Relaxed structures from a DFT study of N on O's site in BeO (P63mc)

They can include metastable forms and reference structures, such as a clean host or a free molecule. Learned potentials proposed many of the starting structures, and made any amorphous part.

A periodic cell (Be112NO111, charge +1, net moment 2 μB), relaxed in r2SCAN:
224
Lattice="-1.3454 11.6517 -4.3705 -9.4179 6.991 4.3705 9.4179 -2.3303 8.741" pbc="T T T"
O -1.347 8.543 -2.718
O 0.022 10.832 -2.722
O -2.688 10.881 -2.717
O -4.034 13.207 -2.717
Be -1.333 10.081 -2.176
Be -2.88 12.323 -2.105
O -0.002 3.114 -0.542
O -1.347 5.442 -0.537
O -2.691 7.771 -0.535
O 0.001 7.768 -0.534
O -4.034 10.1 -0.536
O -1.344 10.097 -0.532
O 1.35 10.092 -0.531
O -5.379 12.431 -0.535
O -2.694 12.428 -0.537
O -6.725 14.758 -0.534
Be 0.01 1.561 -0.301
Be -1.363 3.902 -0.004
Be -2.696 6.22 -0.001
Be -0.001 6.219 0
Be -4.037 8.541 0.002
Be -1.344 8.538 0.004
Be 1.349 8.54 0.004
Be -5.382 10.875 0.004
Be -2.685 10.852 0.019
Be 0.006 10.856 0.016
Be 2.695 10.872 0.005
Be -6.731 13.208 0.003
Be -4.054 13.223 0.02
Be -8.07 15.529 -0.001
Be -9.411 17.843 -0.003
O -1.373 3.925 1.649
O 1.337 3.894 1.649
O -6.723 8.546 1.648
O -8.069 10.878 1.648
O -1.345 13.206 1.644
O -4.04 3.885 1.652
O -5.383 6.216 1.651
O -2.7 6.229 1.65
O -0.003 6.221 1.653
O 2.689 6.216 1.652
O -4.037 8.55 1.651
O -1.346 8.548 1.653
O 1.346 8.545 1.654
O 4.037 8.545 1.655
O -5.38 10.876 1.652
O -2.689 10.876 1.653
O 0 10.873 1.655
O 2.691 10.874 1.654
O -9.418 13.204 1.651
O -6.723 13.202 1.652
O -4.034 13.207 1.653
O -8.065 15.522 1.651
O -5.379 15.534 1.653
N 0.112 1.614 1.756
Be 1.444 0.668 2.211
Be -2.702 3.128 2.194
Be 2.689 3.105 2.192
Be -0.048 3.248 2.211
Be -4.04 5.444 2.185
Be 4.034 5.436 2.186
Be -1.362 5.474 2.19
Be 1.347 5.464 2.192
Be -5.376 7.768 2.183
Be -2.694 7.777 2.188
Be 0 7.776 2.19
Be 2.691 7.772 2.188
Be -6.723 10.101 2.182
Be -4.037 10.1 2.19
Be -1.343 10.097 2.194
Be 1.347 10.097 2.19
Be 4.032 10.098 2.185
Be -8.071 12.434 2.183
Be -5.381 12.427 2.19
Be -2.689 12.429 2.191
Be 0.001 12.428 2.189
Be -9.415 14.754 2.185
Be -6.721 14.752 2.188
Be -4.037 14.761 2.193
Be -8.05 17.058 2.189
O 1.355 0.764 3.844
O 4.039 0.775 3.837
O -2.692 3.111 3.838
O -0.007 3.122 3.841
O 2.687 3.105 3.836
O 5.379 3.107 3.837
O -6.724 5.435 3.835
O -4.036 5.439 3.836
O -1.348 5.445 3.84
O 1.344 5.441 3.838
O 4.035 5.438 3.837
O -8.068 7.764 3.829
O -5.382 7.768 3.836
O -2.692 7.771 3.838
O 0 7.771 3.84
O 2.693 7.77 3.839
O 5.386 7.772 3.84
O -6.731 10.097 3.838
O -4.038 10.099 3.838
O -1.346 10.1 3.84
O 1.346 10.1 3.839
O 4.042 10.101 3.841
O -8.074 12.429 3.837
O -5.382 12.427 3.838
O -2.691 12.429 3.837
O -0.001 12.429 3.836
O -6.725 14.756 3.838
O -4.036 14.757 3.84
Be 0.011 1.56 4.377
Be 2.704 1.557 4.379
Be 5.383 1.555 4.372
Be -4.042 3.889 4.375
Be -1.361 3.899 4.387
Be 1.355 3.894 4.379
Be 4.038 3.885 4.371
Be -5.378 6.212 4.37
Be -2.694 6.221 4.375
Be -0.001 6.221 4.376
Be 2.693 6.217 4.373
Be 5.381 6.21 4.367
Be -6.712 8.548 4.367
Be -4.033 8.547 4.371
Be -1.346 8.547 4.374
Be 1.345 8.547 4.372
Be 4.035 8.545 4.369
Be 6.731 8.533 4.364
Be -8.063 10.886 4.367
Be -5.379 10.877 4.373
Be -2.691 10.876 4.374
Be -0.001 10.876 4.372
Be 2.687 10.878 4.368
Be -6.725 13.207 4.371
Be -4.036 13.204 4.373
Be -1.345 13.203 4.372
Be 1.344 13.205 4.37
Be -5.381 15.534 4.373
Be -2.691 15.531 4.366
O 6.725 -0.776 6.023
O 2.691 1.553 6.022
O 5.381 1.554 6.023
O -1.347 3.887 6.027
O 1.345 3.886 6.023
O 4.034 3.883 6.021
O 6.725 3.884 6.021
O -5.377 6.209 6.023
O -2.689 6.214 6.025
O 0 6.215 6.026
O 2.69 6.215 6.024
O 5.381 6.212 6.02
O -6.719 8.534 6.02
O -4.034 8.544 6.022
O -1.344 8.544 6.024
O 1.345 8.545 6.024
O 4.039 8.547 6.025
O -5.39 10.871 6.024
O -2.694 10.875 6.024
O -0.002 10.875 6.023
O 2.688 10.877 6.021
O -4.039 13.205 6.025
O -1.346 13.205 6.024
O 1.344 13.205 6.022
O -2.692 15.534 6.023
Be 4.036 0.776 6.558
Be 6.722 0.781 6.552
Be 0 3.109 6.558
Be 2.691 3.107 6.558
Be 5.38 3.108 6.555
Be 8.07 3.114 6.552
Be -4.03 5.434 6.559
Be -1.345 5.442 6.561
Be 1.345 5.44 6.559
Be 4.032 5.432 6.555
Be 6.727 5.433 6.556
Be 5.361 7.741 6.56
Be -5.358 7.757 6.562
Be -2.687 7.768 6.557
Be 0 7.769 6.558
Be 2.685 7.766 6.556
Be -4.037 10.098 6.557
Be -1.348 10.099 6.556
Be 1.338 10.098 6.556
Be 4.001 10.095 6.561
Be -2.692 12.427 6.556
Be -0.001 12.427 6.555
Be 2.686 12.432 6.557
Be -4.04 14.755 6.555
Be -1.345 14.753 6.552
O 8.08 -1.549 8.211
O 4.036 0.778 8.208
O 6.728 0.778 8.209
O 0 3.105 8.207
O 2.692 3.107 8.207
O 5.382 3.108 8.207
O -4.035 5.435 8.21
O -1.343 5.438 8.214
O 1.345 5.438 8.213
O 4.037 5.438 8.206
O -2.691 7.768 8.208
O 0 7.768 8.213
O 2.694 7.77 8.207
O -1.347 10.1 8.207
O 1.346 10.1 8.207
O -2.692 12.429 8.208
O 0 12.429 8.207
O -1.345 14.76 8.21
Be 6.718 -0.766 8.734
Be 5.375 1.559 8.741
Be 1.347 3.879 8.734
Be 4.036 3.884 8.74
Be -2.694 6.216 8.736
Be 0.001 6.215 8.733
Be 2.695 6.216 8.734
Be -1.349 8.549 8.734
Be 1.349 8.549 8.734
Be -2.693 10.875 8.74
Be -0.001 10.875 8.74
Be -1.346 13.198 8.74
O 1.346 3.88 10.389
O 0.001 6.215 10.409
O -1.349 8.548 10.389
Be 2.695 3.103 10.924
Be -1.364 5.428 10.888
Be 1.369 5.424 10.886
Be 0 7.796 10.886

A periodic cell (Be112NO111, charge +3, net moment 2 μB), relaxed in r2SCAN:
224
Lattice="-1.3454 11.6517 -4.3705 -9.4179 6.991 4.3705 9.4179 -2.3303 8.741" pbc="T T T"
O -1.343 8.542 -2.714
O 0.052 10.8 -2.666
O -2.677 10.875 -2.727
O -4.016 13.198 -2.734
Be -1.345 10.06 -2.138
Be -2.969 12.257 -2.087
O -0.025 3.18 -0.62
O -2.677 12.424 -0.567
O -1.353 5.45 -0.535
O -2.689 7.77 -0.531
O 0.005 7.765 -0.529
O -4.029 10.1 -0.538
O -1.342 10.092 -0.517
O 1.36 10.085 -0.514
O -5.37 12.433 -0.544
O -6.721 14.764 -0.538
Be -1.37 3.91 -0.023
Be -2.698 6.221 0
Be 0 6.219 -0.003
Be -4.022 8.541 0.006
Be -1.341 8.528 0.016
Be 1.353 8.527 0.019
Be -2.681 10.846 0.028
Be 0.008 10.834 0.043
Be -5.37 10.886 0.001
Be 2.702 10.863 0.023
Be -6.723 13.211 -0.004
Be -4.047 13.22 0.016
Be -8.059 15.508 0.003
Be -9.424 17.662 0.101
N 0.483 1.275 1.067
O -1.326 3.873 1.64
O 1.353 3.874 1.645
O -6.722 8.555 1.642
O -8.051 10.897 1.626
O -6.714 13.204 1.645
O -4.027 13.2 1.644
O -1.342 13.201 1.626
O -5.372 15.528 1.647
O -4.024 3.88 1.652
O -5.389 6.217 1.658
O -2.694 6.213 1.654
O 0.005 6.205 1.655
O 2.697 6.213 1.654
O -4.041 8.541 1.657
O -1.343 8.536 1.66
O 1.347 8.534 1.663
O 4.035 8.542 1.653
O -5.379 10.873 1.651
O -2.689 10.872 1.653
O -0.002 10.867 1.663
O 2.682 10.871 1.661
O -9.416 13.204 1.652
O -8.055 15.511 1.652
Be -2.691 3.11 2.191
Be 2.722 3.126 2.234
Be -4.037 5.436 2.186
Be 4.042 5.438 2.192
Be -1.361 5.482 2.188
Be 1.37 5.487 2.194
Be -5.375 7.761 2.187
Be -2.69 7.769 2.188
Be 0.003 7.769 2.197
Be 2.693 7.768 2.194
Be -6.718 10.112 2.18
Be -4.034 10.096 2.189
Be -1.345 10.088 2.2
Be 1.343 10.089 2.199
Be 4.006 10.092 2.185
Be -5.374 12.427 2.184
Be -2.687 12.422 2.187
Be 0 12.421 2.194
Be -8.057 12.458 2.18
Be -9.412 14.749 2.194
Be -6.707 14.743 2.19
Be -4.038 14.749 2.185
Be -8.001 17.01 2.231
Be 1.662 0.593 2.332
Be 0.013 3.437 2.288
O 1.368 0.763 3.837
O -2.684 3.105 3.832
O 0.013 3.101 3.81
O 5.383 3.106 3.839
O -4.043 5.442 3.838
O -1.341 5.429 3.836
O 1.347 5.429 3.843
O 4.035 5.436 3.843
O -5.41 7.772 3.849
O -2.691 7.762 3.837
O 0.002 7.759 3.847
O 2.691 7.761 3.846
O 5.382 7.763 3.834
O -6.735 10.09 3.847
O -4.041 10.093 3.84
O -1.348 10.093 3.842
O 1.341 10.094 3.842
O 4.023 10.098 3.836
O -8.069 12.43 3.835
O -5.38 12.426 3.834
O -2.69 12.422 3.833
O -0.001 12.428 3.839
O -6.722 14.752 3.839
O -4.037 14.75 3.829
O 4.052 0.768 3.855
O 2.696 3.107 3.859
O -6.745 5.46 3.85
O -8.325 7.916 4.313
Be 5.347 10.884 4.346
Be -2.7 15.506 4.348
Be 0.012 1.545 4.362
Be 2.727 1.561 4.411
Be 5.392 1.56 4.382
Be -4.036 3.888 4.371
Be -1.365 3.888 4.388
Be 1.374 3.893 4.401
Be 4.053 3.889 4.383
Be -5.373 6.21 4.39
Be -2.692 6.214 4.372
Be 0.002 6.217 4.378
Be 2.697 6.215 4.377
Be 5.38 6.207 4.368
Be -4.004 8.549 4.374
Be -1.34 8.544 4.372
Be 1.345 8.546 4.372
Be 4.03 8.542 4.362
Be 6.708 8.536 4.352
Be -8.073 10.896 4.353
Be -5.358 10.9 4.377
Be -2.687 10.872 4.373
Be -0.002 10.871 4.373
Be 2.678 10.874 4.367
Be -6.719 13.209 4.371
Be -4.032 13.198 4.369
Be -1.35 13.184 4.372
Be 1.349 13.191 4.374
Be -5.381 15.528 4.371
Be -6.554 8.652 4.472
O 6.697 -0.771 5.992
O 2.69 1.551 6.032
O 5.377 1.557 6.026
O -1.341 3.878 6.02
O 1.344 3.889 6.043
O 4.036 3.882 6.028
O 6.722 3.891 6.022
O -5.366 6.204 6.037
O -2.681 6.209 6.022
O 0.01 6.208 6.048
O 2.686 6.209 6.044
O 5.381 6.209 6.022
O -4.009 8.543 6.021
O -1.334 8.545 6.023
O 1.35 8.546 6.027
O 4.045 8.545 6.02
O -5.381 10.872 6.027
O -2.688 10.875 6.021
O 0.002 10.881 6.023
O 2.691 10.879 6.02
O -4.038 13.195 6.021
O -1.344 13.208 6.025
O 1.348 13.214 6.028
O -2.7 15.506 5.998
O -6.636 8.538 6.077
Be 6.709 0.788 6.541
Be -0.005 3.092 6.548
Be -1.35 5.43 6.544
Be 1.35 5.438 6.543
Be 0.005 7.783 6.541
Be 2.691 7.775 6.545
Be -1.341 10.106 6.55
Be 1.34 10.107 6.548
Be 4.037 0.772 6.566
Be 2.703 3.1 6.561
Be 5.382 3.109 6.56
Be 8.059 3.135 6.551
Be -4.016 5.42 6.558
Be 4.043 5.426 6.553
Be 6.725 5.431 6.561
Be -5.279 7.744 6.599
Be 5.354 7.724 6.556
Be -2.667 7.768 6.55
Be -4.021 10.102 6.562
Be 3.992 10.095 6.552
Be -2.69 12.423 6.553
Be 0.002 12.428 6.555
Be 2.693 12.432 6.552
Be -4.058 14.731 6.55
Be -1.354 14.744 6.551
O 7.999 -1.566 8.12
O 4.037 0.777 8.213
O 6.728 0.778 8.197
O -0.004 3.092 8.195
O 2.695 3.102 8.208
O 5.38 3.109 8.211
O -4.036 5.429 8.203
O -1.348 5.435 8.217
O 4.043 5.438 8.205
O -2.689 7.769 8.198
O 0 7.776 8.218
O 2.702 7.781 8.197
O -1.345 10.11 8.2
O 1.349 10.108 8.2
O -2.692 12.43 8.206
O 0.002 12.437 8.212
O -1.343 14.771 8.219
O 1.331 5.447 8.335
Be -0.059 6.251 8.629
Be 5.376 1.558 8.74
Be 1.342 3.797 8.699
Be 4.043 3.88 8.743
Be -2.718 6.223 8.718
Be 2.763 6.26 8.699
Be -1.366 8.572 8.715
Be 1.365 8.57 8.716
Be -2.694 10.878 8.74
Be 0 10.878 8.737
Be -1.358 13.173 8.746
Be 1.366 5.425 10.293
O 1.338 3.873 10.383
O -1.364 8.569 10.361
O -0.004 6.218 10.54
Be -1.489 5.354 10.839
Be 0.001 7.936 10.839
Be 2.698 3.105 10.928
Be -0.164 6.311 12.224

A periodic cell (Be52NO51, charge +2, net moment 1 μB), relaxed in r2SCAN with forces of up to 0.13 eV/Å left:
104
Lattice="6.7271 6.991 0 -2.6908 9.3213 0 4.0363 2.3303 8.741" pbc="T T T"
Be 1.36 3.876 0.013
Be 0.014 6.19 0.004
Be 2.702 6.208 0.005
Be 5.39 6.206 0.008
Be 4.045 8.547 0.016
Be 2.72 10.87 0
Be 5.385 10.867 0.019
O 4.052 3.891 1.65
O -1.293 8.444 1.574
O 1.363 8.535 1.642
O 0.12 10.882 1.576
O 4.039 13.198 1.65
O 1.349 3.838 1.672
O 0.023 6.181 1.657
O 2.709 6.203 1.658
O 5.411 6.24 1.666
O 4.075 8.539 1.671
Be -1.11 9.967 1.652
O 5.41 10.845 1.674
O 2.728 10.87 1.655
Be 2.719 3.105 2.171
Be 1.365 5.432 2.191
Be 4.041 5.429 2.193
Be 0.04 7.721 2.163
Be 2.691 7.758 2.189
Be 1.408 10.084 2.164
Be 4.051 10.096 2.205
Be 2.701 12.425 2.181
Be 5.383 12.433 2.187
Be 4.048 14.744 2.169
Be 5.282 7.721 2.32
N 7.041 8.358 2.264
Be 6.725 10.22 2.32
O 7.686 7.994 3.475
O 2.688 3.124 3.839
O 1.344 5.442 3.838
O -0.027 7.784 3.82
O 2.652 7.775 3.838
O 1.318 10.107 3.824
O 5.36 12.456 3.84
O 4.013 14.766 3.828
O 4.028 5.441 3.851
O 5.268 7.773 3.923
O 4.017 10.107 3.855
O 6.672 10.193 3.921
O 2.671 12.432 3.85
Be 1.33 3.917 4.406
Be 4.044 3.916 4.374
Be 2.675 6.227 4.375
Be 5.351 6.221 4.404
Be 1.324 8.543 4.372
Be 3.956 8.557 4.416
Be 6.53 8.658 4.447
Be 2.698 10.879 4.372
Be 5.332 10.93 4.412
Be 0.168 11.002 4.398
Be 4.013 13.195 4.367
Be 6.731 13.189 4.371
Be 5.352 15.309 4.41
O 2.688 6.221 6.025
O 5.377 6.216 6.035
O 1.333 8.545 6.014
O 4.014 8.546 6.048
O 9.392 8.541 5.966
O 6.71 8.554 6.027
O 2.68 10.872 6.026
O 5.367 10.886 6.041
O 8.07 10.884 6.037
O 4.038 13.213 6.024
O 6.73 13.213 6.012
O 5.371 15.55 5.973
O 4.038 3.878 6.085
Be 2.642 3.094 6.532
Be 4.029 5.487 6.533
Be 8.051 7.771 6.547
Be 1.336 10.076 6.548
Be 2.736 12.402 6.512
Be 2.678 7.769 6.574
Be 5.363 7.769 6.582
Be 4.042 10.086 6.562
Be 6.718 10.116 6.579
Be 5.402 12.43 6.554
Be 8.074 12.44 6.568
Be 4.023 14.771 6.557
Be 6.736 14.756 6.56
O 4.048 5.424 8.216
O 6.743 5.45 8.191
O 5.392 7.75 8.222
O 2.694 7.753 8.222
O 8.088 7.771 8.193
O 4.061 10.074 8.193
O 6.749 10.091 8.217
O 9.434 10.088 8.203
O 5.418 12.42 8.187
O 8.095 12.42 8.216
O 6.728 14.752 8.2
O 8.064 17.075 8.186
Be 4.048 3.876 8.26
O 2.72 12.415 8.261
Be 2.705 10.771 8.673
Be 5.405 10.863 8.728
Be 4.14 13.245 8.673
Be 5.402 15.547 8.738
Be 8.072 15.514 8.74

A periodic cell (Be52NO51, charge +2, net moment 1 μB), relaxed in r2SCAN with forces of up to 0.17 eV/Å left:
104
Lattice="6.7271 6.991 0 -2.6908 9.3213 0 4.0363 2.3303 8.741" pbc="T T T"
O 5.361 6.244 1.645
O 3.862 8.478 1.642
N 6.246 8.988 1.646
O 5.522 10.246 1.605
O 1.415 3.934 1.654
O 4.069 3.884 1.657
O -0.016 6.213 1.667
O 2.67 6.208 1.657
O -1.367 8.578 1.663
O 1.298 8.555 1.656
O 0.003 10.892 1.661
O 2.73 10.874 1.653
O 4.049 13.223 1.667
Be 2.75 3.131 2.2
Be 4.016 5.432 2.189
Be 1.369 5.467 2.205
Be 2.598 7.731 2.204
Be 5.17 7.741 2.185
Be 0.013 7.785 2.199
Be 3.926 9.959 2.22
Be 1.379 10.104 2.19
Be 2.706 12.427 2.204
Be 3.99 14.82 2.2
Be -1.077 9.973 2.297
Be 5.375 12.775 2.318
Be 6.987 10.25 2.368
O 2.698 3.119 3.845
O 1.345 5.444 3.848
O 4.033 5.448 3.838
O -0.016 7.772 3.841
O 5.366 7.787 3.814
O 8.067 7.779 3.822
O 1.343 10.103 3.834
O 4.035 10.092 3.828
O 2.693 12.428 3.843
O 5.376 12.436 3.829
O 4.031 14.766 3.834
O 2.669 7.767 3.851
O 6.764 10.131 3.895
Be 1.381 3.911 4.429
Be 4.045 3.892 4.369
Be 2.686 6.224 4.381
Be 5.378 6.224 4.368
Be 1.339 8.55 4.391
Be 4.013 8.543 4.393
Be 6.714 8.547 4.388
Be 0.015 10.894 4.392
Be 2.686 10.878 4.384
Be 5.366 10.878 4.389
Be 4.006 13.217 4.399
Be 6.745 13.214 4.403
Be 5.368 15.525 4.402
O 4.031 3.88 6.023
O 2.687 6.216 6.03
O 5.388 6.226 6.004
O 1.339 8.547 6.036
O 4.025 8.544 6.031
O 6.719 8.545 6.016
O 9.409 8.546 6.019
O 2.683 10.874 6.029
O 5.367 10.883 6.019
O 8.069 10.88 6.038
O 4.03 13.211 6.029
O 6.718 13.207 6.026
O 5.383 15.539 6.027
Be 2.669 3.098 6.533
Be 4.055 5.451 6.487
Be 2.682 7.771 6.549
Be 2.696 12.421 6.53
Be 8.056 12.427 6.546
Be 5.378 7.774 6.553
Be 8.063 7.769 6.563
Be 1.335 10.098 6.563
Be 4.027 10.099 6.56
Be 6.708 10.096 6.552
Be 5.375 12.432 6.567
Be 4.04 14.768 6.557
Be 6.723 14.761 6.571
O 4.068 5.446 8.143
O 6.731 5.442 8.209
O 2.69 7.721 8.246
O 5.365 7.767 8.204
O 8.056 7.774 8.211
O 4.009 10.096 8.214
O 6.692 10.088 8.192
O 9.396 10.098 8.201
O 2.671 12.439 8.226
O 5.371 12.429 8.218
O 8.062 12.412 8.199
O 6.729 14.759 8.221
O 8.067 17.083 8.219
Be 4.014 3.896 8.458
Be 9.425 13.144 8.557
Be 5.411 6.232 8.723
Be 4.03 8.541 8.732
Be 6.706 8.544 8.738
Be 9.403 8.534 8.73
Be 2.672 10.873 8.732
Be 5.358 10.872 8.734
Be 8.006 10.851 8.728
Be 4.038 13.22 8.732
Be 6.723 13.208 8.731
Be 5.388 15.544 8.74
Be 8.07 15.526 8.739

A periodic cell (Be52NO51, charge +4, net moment 1 μB), relaxed in r2SCAN with forces of up to 0.24 eV/Å left:
104
Lattice="6.7271 6.991 0 -2.6908 9.3213 0 4.0363 2.3303 8.741" pbc="T T T"
Be -0.002 6.205 0.005
Be 4.038 8.56 0.001
Be 2.739 10.875 0.003
Be -1.035 10.052 1.187
O 0.125 10.933 1.546
O 1.345 3.865 1.659
O 4.045 3.899 1.653
O -0.005 6.227 1.664
O 2.697 6.224 1.655
O 5.377 6.224 1.666
O -1.357 8.547 1.674
O 4.054 8.548 1.664
O 1.333 8.559 1.651
O 2.729 10.872 1.662
O 5.404 10.882 1.663
O 4.023 13.216 1.655
Be 2.721 3.133 2.173
Be 3.999 5.407 2.196
Be 1.374 5.48 2.186
Be 0.07 7.736 2.229
Be 2.653 7.771 2.187
Be 1.409 10.102 2.175
Be 4.054 10.107 2.202
Be 2.685 12.418 2.184
Be 5.354 12.476 2.189
Be 3.956 14.702 2.214
Be 5.068 7.596 2.323
Be 6.729 10.473 2.313
N 7.473 7.716 2.598
O 7.943 7.733 3.729
O 2.696 3.102 3.839
O 1.341 5.417 3.827
O -0.018 7.766 3.844
O 2.657 7.773 3.832
O 1.334 10.099 3.826
O 6.706 10.101 3.829
O 5.373 12.434 3.84
O 4.016 14.742 3.849
O 4.028 5.437 3.857
O 5.323 7.775 3.862
O 4.028 10.096 3.852
O 2.67 12.422 3.87
Be 1.359 3.894 4.402
Be 4.041 3.913 4.364
Be 2.669 6.224 4.377
Be 5.357 6.198 4.415
Be 1.33 8.538 4.393
Be 3.948 8.556 4.409
Be 2.705 10.862 4.366
Be 5.329 10.912 4.398
Be 0.217 10.994 4.435
Be 4.019 13.174 4.368
Be 6.746 13.168 4.383
Be 6.453 8.69 4.499
Be 5.37 15.25 4.481
O 2.684 6.227 6.016
O 5.377 6.232 6.024
O 1.337 8.546 6.023
O 4.022 8.547 6.032
O 9.397 8.536 5.983
O 6.707 8.556 6.022
O 2.683 10.873 6.043
O 5.376 10.875 6.019
O 8.06 10.876 6.02
O 4.042 13.211 6.033
O 6.733 13.209 6.012
O 5.376 15.531 6.009
O 4.046 3.876 6.148
Be 2.744 12.408 6.401
Be 4.025 5.531 6.526
Be 1.322 10.066 6.545
Be 9.336 10.067 6.533
Be 5.418 12.422 6.542
Be 2.676 7.774 6.573
Be 5.357 7.777 6.595
Be 8.052 7.76 6.557
Be 4.052 10.082 6.553
Be 6.718 10.122 6.589
Be 8.076 12.441 6.562
Be 6.744 14.748 6.578
Be 4.021 14.788 6.556
Be 4.003 3.916 8.106
O 4.047 5.457 8.198
O 6.743 5.491 8.177
O 2.688 7.77 8.222
O 5.377 7.774 8.225
O 8.077 7.788 8.194
O 4.029 10.104 8.212
O 6.734 10.108 8.219
O 9.415 10.091 8.195
O 5.429 12.427 8.177
O 8.097 12.426 8.21
O 6.726 14.755 8.213
O 8.043 17.081 8.194
O 2.692 12.444 8.385
Be 2.658 10.765 8.553
Be 4.251 13.343 8.623
Be 5.39 6.232 8.734
Be 9.399 8.547 8.734
Be 6.727 8.556 8.737
Be 5.399 10.877 8.732
Be 9.417 13.211 8.739
Be 8.062 15.51 8.737
Be 5.408 15.575 8.734

A periodic cell (Be52NO51, charge +4, net moment 1 μB), relaxed in r2SCAN with forces of up to 0.19 eV/Å left:
104
Lattice="6.7271 6.991 0 -2.6908 9.3213 0 4.0363 2.3303 8.741" pbc="T T T"
Be 0.002 6.191 0.001
Be 4.032 8.559 -0.001
Be 2.723 10.873 0.001
Be -1.029 9.939 1.219
O -1.332 8.459 1.576
O 1.331 8.55 1.643
O 0.111 10.913 1.565
O 1.343 3.85 1.665
O 4.04 3.896 1.651
O 0.009 6.198 1.659
O 2.705 6.217 1.653
O 5.393 6.24 1.664
O 4.041 8.543 1.66
O 2.716 10.872 1.661
O 5.392 10.873 1.665
O 4.018 13.209 1.654
Be 2.723 3.13 2.175
Be 4.009 5.406 2.197
Be 1.376 5.476 2.191
Be 0.038 7.729 2.189
Be 2.641 7.767 2.184
Be 1.408 10.085 2.181
Be 4.041 10.101 2.197
Be 2.686 12.422 2.179
Be 5.355 12.475 2.178
Be 4.012 14.727 2.176
Be 5.053 7.602 2.321
Be 6.716 10.479 2.32
N 7.479 8.062 2.578
O 7.873 7.883 3.691
O 2.695 3.105 3.847
O 1.343 5.423 3.831
O -0.017 7.769 3.827
O 2.658 7.773 3.831
O 1.338 10.103 3.831
O 4.026 10.104 3.846
O 5.364 12.446 3.833
O 4.033 14.772 3.832
O 4.037 5.442 3.857
O 5.314 7.785 3.859
O 6.684 10.136 3.851
O 2.67 12.431 3.864
Be 1.352 3.907 4.41
Be 4.05 3.923 4.373
Be 2.672 6.226 4.377
Be 5.367 6.209 4.409
Be 1.328 8.537 4.386
Be 3.938 8.565 4.409
Be 2.715 10.87 4.371
Be 5.319 10.934 4.406
Be 4.016 13.183 4.365
Be 6.744 13.17 4.376
Be 6.409 8.722 4.525
Be 0.267 11.02 4.465
Be 5.383 15.198 4.487
O 2.685 6.223 6.016
O 5.379 6.23 6.022
O 1.333 8.542 6.016
O 4.022 8.542 6.029
O 9.398 8.541 5.988
O 6.698 8.561 6.033
O 2.68 10.874 6.039
O 5.374 10.881 6.025
O 8.062 10.878 6.024
O 4.037 13.216 6.031
O 6.731 13.209 6.009
O 5.375 15.542 5.997
O 4.045 3.876 6.144
Be 2.742 12.402 6.424
Be 4.026 5.525 6.531
Be 9.339 10.073 6.546
Be 5.412 12.428 6.543
Be 2.673 7.77 6.57
Be 5.353 7.77 6.6
Be 8.05 7.767 6.561
Be 1.327 10.06 6.551
Be 4.049 10.081 6.55
Be 6.717 10.127 6.596
Be 8.074 12.441 6.565
Be 6.743 14.747 6.576
Be 4.018 14.788 6.558
Be 4.012 3.904 8.135
O 4.042 5.448 8.204
O 6.737 5.479 8.182
O 2.686 7.763 8.217
O 5.379 7.761 8.227
O 8.078 7.781 8.198
O 4.046 10.079 8.188
O 6.734 10.104 8.22
O 9.415 10.091 8.202
O 5.413 12.425 8.18
O 8.089 12.426 8.21
O 6.721 14.75 8.207
O 8.04 17.065 8.181
O 2.699 12.431 8.387
Be 2.668 10.7 8.617
Be 4.2 13.316 8.62
Be 5.385 6.221 8.735
Be 6.728 8.548 8.735
Be 9.409 8.543 8.73
Be 5.394 10.869 8.725
Be 9.411 13.208 8.739
Be 8.056 15.502 8.737
Be 5.405 15.563 8.732

A periodic cell (Be52NO51, charge +5), relaxed in HSE06:
104
Lattice="6.7271 6.991 0 -2.6908 9.3213 0 4.0363 2.3303 8.741" pbc="T T T"
Be -0.04 6.231 0.039
Be 2.677 6.206 0.009
Be 5.358 6.219 0
Be 4.044 8.564 0.008
Be 5.35 10.889 0.013
Be 1.325 13.209 0.009
Be 4.01 13.208 0.015
Be 2.662 10.893 0.051
Be -0.296 9.524 0.702
O 1.292 8.581 1.646
O 3.987 3.845 1.69
O 1.318 3.893 1.661
O 2.674 6.23 1.666
O 5.364 6.225 1.667
O -0.036 6.266 1.692
O 4.029 8.554 1.672
O 2.648 10.886 1.726
O 5.365 10.896 1.682
O 4.001 13.255 1.701
O -1.293 8.805 1.889
O -0.195 10.708 1.895
Be 2.63 3.171 2.239
Be 3.981 5.409 2.196
Be 1.344 5.488 2.21
Be 2.671 7.759 2.205
Be 4.036 10.107 2.224
Be 2.66 12.441 2.192
Be 5.343 12.485 2.214
Be 3.947 14.771 2.244
Be 5.078 7.608 2.313
Be 0.078 7.722 2.325
Be 1.432 10.048 2.333
Be 6.708 10.451 2.317
N -1.399 10.13 2.41
O 4.023 5.452 3.842
O 8.106 7.747 3.798
O 2.68 7.775 3.842
O 5.373 7.775 3.831
O 6.717 10.101 3.836
O 2.675 3.114 3.857
O 1.335 5.433 3.851
O 0.015 7.747 3.9
O 1.364 10.085 3.919
O 4.031 10.098 3.876
O 5.373 12.435 3.873
O 4.034 14.77 3.87
O 2.688 12.432 4.053
Be 4.086 13.24 4.346
Be 1.339 3.906 4.418
Be 3.96 3.948 4.37
Be 2.667 6.227 4.394
Be 5.356 6.22 4.399
Be 1.354 8.506 4.442
Be 4.004 8.546 4.409
Be 6.642 8.59 4.404
Be 2.708 10.813 4.383
Be 0.073 10.929 4.417
Be 5.363 10.883 4.394
Be 6.742 13.181 4.42
Be 5.403 15.444 4.428
Be 2.656 12.455 5.941
O 2.667 6.234 6.04
O 5.349 6.257 6.014
O 6.711 8.548 6.01
O 4.016 8.555 6.044
O 9.375 8.552 6.006
O 5.388 10.869 6.034
O 8.058 10.886 6.04
O 5.385 15.567 6.018
O 3.995 3.914 6.064
O 1.318 8.516 6.052
O 6.716 13.195 6.062
O 2.669 10.866 6.158
O 4.038 13.235 6.155
Be 4.005 5.515 6.543
Be 6.707 5.61 6.517
Be 1.196 10.015 6.528
Be 4.109 10.059 6.533
Be 9.355 10.092 6.545
Be 5.451 12.378 6.532
Be 2.67 7.769 6.602
Be 5.354 7.797 6.587
Be 8.04 7.785 6.585
Be 6.748 10.088 6.562
Be 8.069 12.44 6.598
Be 6.711 14.739 6.604
Be 2.595 10.865 7.891
Be 3.995 13.302 7.876
O 4.022 5.443 8.217
O 6.695 5.505 8.157
O 5.344 7.802 8.232
O 8.055 7.773 8.227
O 6.749 10.092 8.209
O 9.426 10.104 8.214
O 4.006 10.178 8.248
O 8.009 17.078 8.167
Be 4.041 3.892 8.265
O 2.67 7.787 8.251
O 2.723 12.416 8.339
O 5.286 12.414 8.27
O 8.037 12.439 8.255
O 6.693 14.75 8.251
Be 5.352 6.244 8.737
Be 5.464 10.821 8.698
